Crystal record: TiPt2Ag (I4/mmm)

TiPt2Ag was modelled from HfPt2Ag (I4/mmm) by replacing Hf by Ti.

Method
r2SCAN: meta-GGA DFT (our DFT code), gave the structure
HSE06: hybrid DFT (our DFT code), relaxed for itself

Computing times, on virtual CPUs of a shared AMD EPYC server
Method | k-points | One run
r2SCAN (our DFT code) | 14×14×14 | 66 s on 1 CPU
LAK (VASP) | 14×14×14 | not given
HSE06 (our DFT code) | 11×11×11 | 38 s on 8 CPUs
HSEsol (our DFT code) | 11×11×11 | 38 s on 8 CPUs
One run is the wall time to compute the 4-atom cell from scratch, at fixed geometry with those k-points, plus any analysis of its bands, orbitals and charges, which differs between methods.

The plasma energy is the unscreened one, from the bands' slopes on the Fermi surface, which was sampled on a fine grid of its own, and not on the k-mesh. It is not the plasmon's energy, which is shifted by transitions between bands. Among metals that have been measured, Drude fits to optical data mostly come within 10% of such values for simple and noble metals. They are up to about 40% lower for transition metals and their compounds, and lower still for strongly correlated ones. The mean over directions is a root mean square. Spin-orbit coupling can matter with Pt: in tests on metals with 5d elements, it lowered the plasma energy by 5% typically and 17% at most. The resistivity is only the part that phonons cause in a perfect, ordered crystal, by the Boltzmann equation with harmonic phonons and no thermal expansion. In tests, half of 74 compounds measured 1.1 to 2 times r2SCAN's value, or 1.2 to 2.1 times PBEsol's, in part from their defects. A quarter measured more, carbides often several times as much, and a few about a third less than was computed. Spin-orbit coupling is left out, and can matter with Pt: in tests with Ta, W, Re, Ir and Pt, leaving it out put the resistivity 4 to 36% low. The mean over directions is the inverse of the mean conductivity, and is near a polycrystal's value. HSE06 tends to make a metal's bands too wide and its moments too large, so a GGA is often nearer to measurement.

Structure
The crystal is tetragonal (I4/mmm). Its primitive cell in fractional coordinates:
a, b, c = 4.778, 4.778, 4.778 Å; α, β, γ = 130.39°, 130.39°, 72.78°
Ag 0.5 0.5 0
Ti 0 0 0
Pt 0.75 0.25 0.5
Pt 0.25 0.75 0.5

Stability
At 0 K, r2SCAN finds no imaginary vibration in a supercell of 500 atoms.

Properties
Property | Method and value
Formation energy (eV/atom) | r2SCAN gives −0.663, HSE06 gives −0.706
Volume per atom (Å³) | r2SCAN gives 15.45, HSE06 gives 15.35
Resistivity from phonons at 300 K (mean over directions), in μΩ cm | r2SCAN gives 10.5
Drude plasma energy (mean over directions), in eV | r2SCAN gives 4.56

It has no band gap in r2SCAN, and the states at the Fermi level are mainly Ti d and Pt d. It has none in HSE06 or HSEsol either.